Computed properties of Fe2Ni4GeSi (P4/mmm)

This crystal was built from Fe2Co4GeSi (P4/mmm; itself made from Co2FeSi by substitution) by replacing Co by Ni.

We optimised the atoms and lattice with plane-wave LDA in VASP, keeping the symmetry.

Computing times, on virtual CPUs of a shared server
Method | k-points | One run
LDA (VASP) | 10×10×6 | 2.9 min on 4 CPUs
One run is the wall time to compute the 8-atom cell from scratch, at fixed geometry with those k-points, plus any analysis of its bands, orbitals and charges, which differs between methods.

The density of states is a broadened average over interpolated bands, and can be 20% or more from the value at the Fermi level itself. Bulk Fe2Ni4GeSi was computed with parallel spins. At its relaxed geometry under LDA, one antiparallel start ends within 15 meV per magnetic atom, so the true order is left open.

The crystal is tetragonal (P4/mmm). Its primitive cell in extended XYZ format, in Å:
8
Lattice="-3.5026 0 0 0 -3.5026 0 0 0 6.9277" pbc="T T T"
Si 0 0 3.464
Fe 0 0 0
Fe -1.751 -1.751 3.464
Ni -1.751 0 5.153
Ni -1.751 0 1.775
Ni 0 -1.751 1.775
Ni 0 -1.751 5.153
Ge -1.751 -1.751 0

Method | Formation energy (eV/atom) | Spin moment per atom (μB) | Volume per atom (Å³) | Density of states at E_F (states/eV per atom)
LDA | −0.278 | 0.64 | 10.62 | 1.19

It has no band gap in LDA, and the states at the Fermi level are mainly Fe d and Ni d. LDA in the program GPAW has no result, as it didn't converge within the allowed steps. Local-orbital PBE in the program CP2K has no result, as it didn't converge within the allowed steps.